Relaxed structures: Ca2TiVO6

Hydrostatic pressure was applied to Ca2TiVO6. The atoms and the lattice relaxed at each pressure.

Ca2TiVO6 (P4/mmm), at 1.5 GPa, spin-polarized, relaxed in PBEsol:
{"group": "P4/mmm", "cell": {"a": 3.787, "c": 7.594}, "sites": [["Ca", "2g", 0, 0, 0.2509], ["O", "2e", 0, 0.5, 0.5], ["O", "2f", 0, 0.5, 0], ["O", "2h", 0.5, 0.5, 0.2537], ["Ti", "1c", 0.5, 0.5, 0], ["V", "1d", 0.5, 0.5, 0.5]]}

Ca2TiVO6 (P4/mmm), at 3 GPa, spin-polarized, relaxed in PBEsol:
{"group": "P4/mmm", "cell": {"a": 3.778, "c": 7.574}, "sites": [["Ca", "2g", 0, 0, 0.2507], ["O", "2e", 0, 0.5, 0.5], ["O", "2f", 0, 0.5, 0], ["O", "2h", 0.5, 0.5, 0.2537], ["Ti", "1c", 0.5, 0.5, 0], ["V", "1d", 0.5, 0.5, 0.5]]}

Ca2TiVO6 (P4/mmm), at 4.5 GPa, spin-polarized, relaxed in PBEsol:
{"group": "P4/mmm", "cell": {"a": 3.769, "c": 7.556}, "sites": [["Ca", "2g", 0, 0, 0.2505], ["O", "2e", 0, 0.5, 0.5], ["O", "2f", 0, 0.5, 0], ["O", "2h", 0.5, 0.5, 0.2537], ["Ti", "1c", 0.5, 0.5, 0], ["V", "1d", 0.5, 0.5, 0.5]]}

Ca2TiVO6 (P4/mmm), at 6 GPa, spin-polarized, relaxed in PBEsol:
{"group": "P4/mmm", "cell": {"a": 3.76, "c": 7.538}, "sites": [["Ca", "2g", 0, 0, 0.2503], ["O", "2e", 0, 0.5, 0.5], ["O", "2f", 0, 0.5, 0], ["O", "2h", 0.5, 0.5, 0.2537], ["Ti", "1c", 0.5, 0.5, 0], ["V", "1d", 0.5, 0.5, 0.5]]}
